Ba2SiS5 (Cm)

Ba2SiS5 was modelled from Ba2SiSe5 (Cm) by replacing Se by S.

Method
GPAW relaxed the cell in PBEsol, with GPAW's PBE PAW data sets, plane waves to 400 eV, Gaussian smearing of 0.02 eV. That geometry also served for the hybrid HSE06 (VASP). A copy was also relaxed with r2SCAN (VASP).

Computing times, on virtual CPUs of a shared Intel Xeon server
Method | k-points | One run
PBEsol (GPAW) | 5×5×5 | 1.7 min on 2 CPUs
r2SCAN (VASP) | 5×5×5 | not given
MVS (VASP) | 5×5×5 | not given
r2SCAN50 (VASP) | 3×3×3 | not given
HSE06 (VASP) | 3×3×3 | not given
One run is the wall time to compute the 8-atom cell from scratch, at fixed geometry with those k-points, plus any analysis of its bands, orbitals and charges, which differs between methods.

The formation energy's elemental references include the S8 molecule.

Structure
The crystal is monoclinic (Cm). Its primitive cell in JSON:
{"lattice_angstrom": [[4.1541, -4.9689, -0.0757], [4.1541, 4.9689, -0.0757], [-4.2359, 0.0, 5.1222]], "species": ["Si", "S", "S", "S", "S", "S", "Ba", "Ba"], "fractional": [[0.1403, 0.1403, 0.6586], [0.3131, 0.3131, 0.0708], [0.3625, 0.3625, 0.5786], [0.6757, 0.6757, 0.9357], [0.1787, 0.801, 0.5107], [0.801, 0.1787, 0.5107], [0.7753, 0.2498, 0.0177], [0.2498, 0.7753, 0.0177]]}

Properties
Method | Band gap (eV) | Formation energy (eV/atom) | Volume per atom (Å³) | Harmonic-mean hole mass (m_e)
PBEsol | 1.39 | −1.385 | 26.03 | 0.89
HSE06 | 2.53 | n/a | n/a | n/a
r2SCAN | 1.90 | −1.573 | 27.05 | 1.09

In PBEsol the gap is indirect; the valence edge is mainly S p; the conduction edge is mainly S p. r2SCAN50 typically makes a semiconductor's gap 2.2 eV too wide. The hybrid r2SCAN50 in the program VASP disagrees on the band gap, giving 5.04 eV. The machine-learned potential MACE-MPA-0 has no result, as it relaxes the crystal to another structure.